Relaxed structures: C6H6N2O4S

Hydrostatic pressure was applied to C6H6N2O4S. The atoms and the lattice relaxed at each pressure.

C6H6N2O4S (Cc), at 1.5 GPa, relaxed in HSE06+D3 (VASP):
{"group": "Cc", "cell": {"a": 7.23, "b": 14.129, "c": 7.011, "beta": 93.43}, "sites": [["C", "4a", 0.0302, 0.3965, 0.5225], ["C", "4a", 0.1643, 0.448, 0.0392], ["C", "4a", 0.1833, 0.4545, 0.5513], ["C", "4a", 0.3384, 0.0328, 0.4788], ["C", "4a", 0.3563, 0.0643, 0.9853], ["C", "4a", 0.4916, 0.0925, 0.5013], ["H", "4a", 0.0436, 0.3205, 0.5319], ["H", "4a", 0.0796, 0.2334, 0.2496], ["H", "4a", 0.235, 0.1084, 0.9644], ["H", "4a", 0.2847, 0.4027, 0.0549], ["H", "4a", 0.3189, 0.4243, 0.5818], ["H", "4a", 0.3414, 0.2581, 0.726], ["N", "4a", 0.151, 0.0688, 0.4538], ["N", "4a", 0.4626, 0.2678, 0.6616], ["O", "4a", 0.0446, 0.0278, 0.3396], ["O", "4a", 0.1086, 0.1362, 0.5519], ["O", "4a", 0.1679, 0.2603, 0.9095], ["O", "4a", 0.3335, 0.2386, 0.3353], ["S", "4a", 0.4868, 0.2162, 0.4638]]}

C6H6N2O4S (Cc), at 1.5 GPa, relaxed in rVV10 (our DFT code):
{"group": "Cc", "cell": {"a": 7.302, "b": 14.148, "c": 6.935, "beta": 94.06}, "sites": [["C", "4a", 0.0373, 0.3976, 0.5233], ["C", "4a", 0.1662, 0.4446, 0.0396], ["C", "4a", 0.1885, 0.4574, 0.552], ["C", "4a", 0.3402, 0.0331, 0.4794], ["C", "4a", 0.3619, 0.0647, 0.9863], ["C", "4a", 0.4917, 0.0943, 0.5017], ["H", "4a", 0.0537, 0.3212, 0.5324], ["H", "4a", 0.0687, 0.2298, 0.2561], ["H", "4a", 0.2423, 0.1102, 0.966], ["H", "4a", 0.2852, 0.3982, 0.0543], ["H", "4a", 0.325, 0.4281, 0.5827], ["H", "4a", 0.3324, 0.2596, 0.7257], ["N", "4a", 0.1511, 0.0677, 0.4545], ["N", "4a", 0.453, 0.2739, 0.6628], ["O", "4a", 0.0415, 0.023, 0.3433], ["O", "4a", 0.1093, 0.1383, 0.5495], ["O", "4a", 0.1655, 0.2544, 0.9094], ["O", "4a", 0.3272, 0.241, 0.3231], ["S", "4a", 0.4818, 0.2197, 0.4604]]}

C6H6N2O4S (Cc), at 1.5 GPa, relaxed in r2SCAN+D3(BJ) (our DFT code):
{"group": "Cc", "cell": {"a": 7.244, "b": 14.086, "c": 6.922, "beta": 94.11}, "sites": [["C", "4a", 0.0291, 0.3942, 0.5225], ["C", "4a", 0.1654, 0.4498, 0.0396], ["C", "4a", 0.1833, 0.4521, 0.5511], ["C", "4a", 0.3384, 0.0318, 0.4795], ["C", "4a", 0.3552, 0.0659, 0.9858], ["C", "4a", 0.4925, 0.0913, 0.5023], ["H", "4a", 0.0418, 0.3179, 0.5321], ["H", "4a", 0.0772, 0.2329, 0.2542], ["H", "4a", 0.233, 0.1096, 0.9656], ["H", "4a", 0.2865, 0.4048, 0.0542], ["H", "4a", 0.3188, 0.4214, 0.581], ["H", "4a", 0.3402, 0.2581, 0.724], ["N", "4a", 0.1511, 0.0689, 0.4549], ["N", "4a", 0.4615, 0.2697, 0.6617], ["O", "4a", 0.0406, 0.0268, 0.3436], ["O", "4a", 0.1133, 0.1387, 0.5508], ["O", "4a", 0.1717, 0.2608, 0.911], ["O", "4a", 0.3348, 0.2383, 0.3266], ["S", "4a", 0.4882, 0.2159, 0.462]]}

C6H6N2O4S (Cc), at 3 GPa, relaxed in HSE06+D3 (VASP):
{"group": "Cc", "cell": {"a": 7.156, "b": 13.923, "c": 6.837, "beta": 93.28}, "sites": [["C", "4a", 0.0293, 0.3933, 0.5212], ["C", "4a", 0.1646, 0.4491, 0.0437], ["C", "4a", 0.1835, 0.452, 0.554], ["C", "4a", 0.3362, 0.0316, 0.4773], ["C", "4a", 0.3542, 0.0668, 0.9827], ["C", "4a", 0.4908, 0.0919, 0.5026], ["H", "4a", 0.0426, 0.3161, 0.5294], ["H", "4a", 0.0851, 0.2317, 0.2524], ["H", "4a", 0.2317, 0.1113, 0.9598], ["H", "4a", 0.2861, 0.4033, 0.0625], ["H", "4a", 0.3201, 0.4213, 0.5862], ["H", "4a", 0.3439, 0.2624, 0.7303], ["N", "4a", 0.1475, 0.068, 0.4519], ["N", "4a", 0.4665, 0.2706, 0.6631], ["O", "4a", 0.0391, 0.0253, 0.3379], ["O", "4a", 0.1055, 0.1376, 0.5496], ["O", "4a", 0.1721, 0.2612, 0.9056], ["O", "4a", 0.335, 0.2407, 0.33], ["S", "4a", 0.4886, 0.217, 0.4623]]}

C6H6N2O4S (Cc), at 3 GPa, relaxed in rVV10 (our DFT code):
{"group": "Cc", "cell": {"a": 7.251, "b": 13.96, "c": 6.764, "beta": 94.08}, "sites": [["C", "4a", 0.038, 0.3951, 0.5219], ["C", "4a", 0.1666, 0.4449, 0.0415], ["C", "4a", 0.1897, 0.4559, 0.5522], ["C", "4a", 0.3388, 0.0319, 0.4794], ["C", "4a", 0.3613, 0.0669, 0.9855], ["C", "4a", 0.4909, 0.0941, 0.5026], ["H", "4a", 0.0549, 0.3177, 0.5302], ["H", "4a", 0.0715, 0.228, 0.2598], ["H", "4a", 0.241, 0.113, 0.9647], ["H", "4a", 0.2861, 0.3978, 0.0576], ["H", "4a", 0.3274, 0.4265, 0.5826], ["H", "4a", 0.333, 0.2634, 0.7296], ["N", "4a", 0.1487, 0.0666, 0.4545], ["N", "4a", 0.4548, 0.2766, 0.6646], ["O", "4a", 0.0373, 0.0202, 0.3437], ["O", "4a", 0.1073, 0.1391, 0.5495], ["O", "4a", 0.1668, 0.2544, 0.9057], ["O", "4a", 0.3266, 0.2427, 0.3179], ["S", "4a", 0.4817, 0.2207, 0.4589]]}

C6H6N2O4S (Cc), at 3 GPa, relaxed in r2SCAN+D3(BJ) (our DFT code):
{"group": "Cc", "cell": {"a": 7.172, "b": 13.894, "c": 6.759, "beta": 94.07}, "sites": [["C", "4a", 0.028, 0.3907, 0.5207], ["C", "4a", 0.1661, 0.4515, 0.0423], ["C", "4a", 0.1837, 0.4491, 0.5517], ["C", "4a", 0.3362, 0.0304, 0.4789], ["C", "4a", 0.3527, 0.0686, 0.984], ["C", "4a", 0.4919, 0.0903, 0.5036], ["H", "4a", 0.0403, 0.3134, 0.5295], ["H", "4a", 0.0828, 0.2316, 0.2577], ["H", "4a", 0.2291, 0.1125, 0.9628], ["H", "4a", 0.2883, 0.406, 0.0592], ["H", "4a", 0.3203, 0.418, 0.5817], ["H", "4a", 0.3427, 0.2619, 0.7283], ["N", "4a", 0.1478, 0.0681, 0.4541], ["N", "4a", 0.4656, 0.2719, 0.6637], ["O", "4a", 0.0353, 0.0249, 0.342], ["O", "4a", 0.1105, 0.1395, 0.5508], ["O", "4a", 0.1757, 0.2622, 0.9079], ["O", "4a", 0.3359, 0.2399, 0.3223], ["S", "4a", 0.4898, 0.2161, 0.4611]]}

C6H6N2O4S (Cc), at 4.5 GPa, relaxed in HSE06+D3 (VASP):
{"group": "Cc", "cell": {"a": 7.101, "b": 13.77, "c": 6.708, "beta": 93.15}, "sites": [["C", "4a", 0.0286, 0.3908, 0.5198], ["C", "4a", 0.1646, 0.45, 0.0468], ["C", "4a", 0.1835, 0.45, 0.5556], ["C", "4a", 0.3345, 0.0307, 0.4765], ["C", "4a", 0.3525, 0.0687, 0.9807], ["C", "4a", 0.49, 0.0915, 0.5037], ["H", "4a", 0.042, 0.3129, 0.5271], ["H", "4a", 0.0898, 0.2305, 0.2542], ["H", "4a", 0.2291, 0.1135, 0.9564], ["H", "4a", 0.2868, 0.4037, 0.0679], ["H", "4a", 0.3209, 0.4191, 0.5887], ["H", "4a", 0.3463, 0.2658, 0.7335], ["N", "4a", 0.1448, 0.0674, 0.4512], ["N", "4a", 0.4699, 0.2729, 0.6641], ["O", "4a", 0.0347, 0.0235, 0.3375], ["O", "4a", 0.1033, 0.1386, 0.5491], ["O", "4a", 0.1751, 0.2622, 0.9022], ["O", "4a", 0.336, 0.2422, 0.3264], ["S", "4a", 0.4898, 0.2175, 0.4612]]}

C6H6N2O4S (Cc), at 4.5 GPa, relaxed in rVV10 (our DFT code):
{"group": "Cc", "cell": {"a": 7.206, "b": 13.816, "c": 6.638, "beta": 94.02}, "sites": [["C", "4a", 0.038, 0.393, 0.5208], ["C", "4a", 0.1668, 0.4454, 0.0434], ["C", "4a", 0.1902, 0.4544, 0.5527], ["C", "4a", 0.3375, 0.031, 0.4793], ["C", "4a", 0.3603, 0.0687, 0.9846], ["C", "4a", 0.4901, 0.0939, 0.5036], ["H", "4a", 0.0552, 0.3149, 0.5283], ["H", "4a", 0.0748, 0.2266, 0.2618], ["H", "4a", 0.2394, 0.1152, 0.9633], ["H", "4a", 0.2868, 0.3977, 0.061], ["H", "4a", 0.3288, 0.425, 0.583], ["H", "4a", 0.3345, 0.2668, 0.7326], ["N", "4a", 0.1466, 0.0658, 0.4546], ["N", "4a", 0.4573, 0.2787, 0.6656], ["O", "4a", 0.034, 0.0183, 0.3437], ["O", "4a", 0.1055, 0.1396, 0.5501], ["O", "4a", 0.1683, 0.255, 0.9022], ["O", "4a", 0.3264, 0.2441, 0.3141], ["S", "4a", 0.4819, 0.2212, 0.4577]]}

C6H6N2O4S (Cc), at 4.5 GPa, relaxed in r2SCAN+D3(BJ) (our DFT code):
{"group": "Cc", "cell": {"a": 7.117, "b": 13.747, "c": 6.636, "beta": 93.93}, "sites": [["C", "4a", 0.027, 0.3883, 0.5192], ["C", "4a", 0.1661, 0.4525, 0.0451], ["C", "4a", 0.1836, 0.4472, 0.5527], ["C", "4a", 0.3343, 0.0295, 0.4781], ["C", "4a", 0.3507, 0.0705, 0.9822], ["C", "4a", 0.4911, 0.0899, 0.5047], ["H", "4a", 0.0393, 0.3102, 0.5272], ["H", "4a", 0.0878, 0.2305, 0.2595], ["H", "4a", 0.2261, 0.1145, 0.9599], ["H", "4a", 0.2891, 0.4066, 0.0642], ["H", "4a", 0.3212, 0.4158, 0.583], ["H", "4a", 0.3455, 0.2654, 0.7316], ["N", "4a", 0.1451, 0.0675, 0.4536], ["N", "4a", 0.4695, 0.274, 0.6649], ["O", "4a", 0.0311, 0.0235, 0.3412], ["O", "4a", 0.1082, 0.1401, 0.5511], ["O", "4a", 0.1788, 0.2634, 0.9046], ["O", "4a", 0.3369, 0.2417, 0.3193], ["S", "4a", 0.4912, 0.2166, 0.4603]]}
